Relaxed structures: Ag2InAlO4

The Al and In atoms of Ag2InAlO4 were arranged in different patterns on the sites that they share. All patterns used one cell of 24 atoms with 6 of these sites, and the atoms and the lattice relaxed.

Ag2InAlO4 (P-1), C2/m order, relaxed in PBE (VASP):
{"group": "P-1", "cell": {"a": 3.107, "b": 5.477, "c": 6.495, "alpha": 97.33, "beta": 103.82, "gamma": 90.01}, "sites": [["Ag", "2i", 0.2479, 0.2354, 0.4959], ["Al", "1d", 0.5, 0, 0], ["In", "1c", 0, 0.5, 0], ["O", "2i", 0.0795, 0.1659, 0.1594], ["O", "2i", 0.4172, 0.2731, 0.8342]]}
